Relaxed structures: In3Al2N3P2

In In3Al2N3P2, one In atom in 9 (site 2 of 3) was replaced by Zn or Pb. All runs used one cell of 30 atoms, in which the atoms and the lattice relaxed.

Zn substituting for In (site 2 of 3) in In3Al2N3P2 (Cm), 1 in 9, relaxed in r2SCAN:
30
Lattice="-1.3234 -3.5056 5.033 1.3241 -7.0111 -5.033 7.9197 1.7522 5.1217" pbc="T T T"
N 0.96 -5.262 -3.548
Al 2.415 -5.279 -2.295
In 5.813 -5.28 -1.323
P 1.939 -3.508 -0.894
P 2.1 -7 -0.779
In 8.918 -5.255 0.225
P 5.59 -6.991 0.549
P 5.745 -3.51 0.489
In 3.335 -3.539 1.109
Zn 3.317 -7.017 1.193
N -0.374 -5.268 1.469
N -0.381 -1.74 1.484
N 2.903 -8.713 2.262
N 2.907 -5.311 2.267
N 2.897 -1.745 2.278
Al 7.14 -7.009 2.371
Al 7.175 -3.5 2.409
Al 1.09 -5.283 2.701
Al 1.065 -1.709 2.749
N 6.696 -5.257 3.225
N 6.665 -1.746 3.233
In 4.527 -5.289 3.675
In 4.494 -1.707 3.753
P 0.618 -3.516 4.113
In 7.701 -5.269 5.242
In 7.598 -1.748 5.277
P 4.417 -3.528 5.501
In 2.01 -3.459 6.12
Al 5.842 -3.514 7.43
N 5.339 -1.762 8.25

Zn substituting for In (site 2 of 3) in In3Al2N3P2 (Cm), 1 in 9, relaxed in PBEsol:
30
Lattice="-1.3242 -3.4888 5.0268 1.3246 -6.9774 -5.0267 7.9032 1.744 5.1099" pbc="T T T"
N 0.959 -5.235 -3.551
Al 2.417 -5.257 -2.304
In 5.803 -5.26 -1.326
P 1.921 -3.492 -0.893
P 2.1 -6.965 -0.769
In 8.887 -5.228 0.221
P 5.742 -3.496 0.488
P 5.576 -6.955 0.552
In 3.337 -3.522 1.096
Zn 3.317 -6.983 1.196
N -0.376 -5.244 1.46
N -0.383 -1.731 1.477
N 2.907 -8.667 2.251
N 2.912 -5.288 2.257
N 2.9 -1.737 2.269
Al 7.126 -6.976 2.374
Al 7.163 -3.481 2.415
Al 1.093 -5.258 2.686
Al 1.067 -1.697 2.736
N 6.68 -5.231 3.223
N 6.645 -1.737 3.232
In 4.518 -5.263 3.668
In 4.481 -1.697 3.745
P 0.599 -3.499 4.106
In 7.68 -5.244 5.227
In 7.567 -1.739 5.268
P 4.413 -3.513 5.495
In 2.009 -3.444 6.1
Al 5.83 -3.497 7.43
N 5.32 -1.753 8.24

Pb substituting for In (site 2 of 3) in In3Al2N3P2 (Cm), 1 in 9, relaxed in r2SCAN:
30
Lattice="-1.3246 -3.6331 4.9945 1.3243 -7.268 -4.9958 7.9893 1.8176 5.1005" pbc="T T T"
Al 2.379 -5.459 -2.279
In 5.908 -5.438 -1.256
P 1.92 -7.28 -0.933
P 1.973 -3.631 -0.916
In 8.993 -5.455 0.261
P 5.91 -7.282 0.411
P 5.769 -3.641 0.471
Pb 3.416 -7.258 1.146
In 3.369 -3.602 1.112
N -0.364 -1.818 1.464
N 8.923 -3.64 1.565
N 2.902 -9.182 2.324
N 2.9 -5.345 2.326
N 2.921 -1.822 2.291
Al 7.232 -7.267 2.401
Al 7.2 -3.642 2.379
Al 1.049 -5.422 2.726
Al 1.087 -1.834 2.713
N 6.74 -5.455 3.209
N 6.749 -1.831 3.187
In 4.582 -1.852 3.718
In 4.566 -5.434 3.775
P 0.635 -3.622 4.11
In 7.671 -1.81 5.239
In 7.645 -5.449 5.274
P 4.445 -3.618 5.482
In 2.047 -3.67 6.122
N 7.601 -3.622 6.555
Al 5.877 -3.623 7.375
N 5.426 -1.797 8.194

Pb substituting for In (site 2 of 3) in In3Al2N3P2 (Cm), 1 in 9, relaxed in PBEsol:
30
Lattice="-1.3196 -3.6212 4.9801 1.3192 -7.2443 -4.9816 7.9708 1.812 5.0889" pbc="T T T"
Al 2.38 -5.434 -2.282
In 5.89 -5.418 -1.249
P 1.892 -7.255 -0.944
P 1.956 -3.62 -0.908
In 8.96 -5.436 0.269
P 5.899 -7.259 0.421
P 5.764 -3.629 0.476
Pb 3.408 -7.235 1.114
In 3.369 -3.593 1.105
N -0.368 -1.813 1.452
N 8.9 -3.626 1.557
N 2.911 -9.137 2.307
N 2.909 -5.345 2.309
N 2.927 -1.814 2.281
Al 7.213 -7.241 2.42
Al 7.184 -3.63 2.394
Al 1.055 -5.41 2.712
Al 1.089 -1.831 2.694
N 6.722 -5.436 3.208
N 6.73 -1.823 3.187
In 4.57 -1.846 3.71
In 4.554 -5.418 3.765
P 0.628 -3.611 4.097
In 7.64 -1.805 5.234
In 7.608 -5.428 5.27
P 4.447 -3.606 5.47
In 2.053 -3.655 6.097
N 7.582 -3.61 6.536
Al 5.864 -3.611 7.379
N 5.411 -1.793 8.182
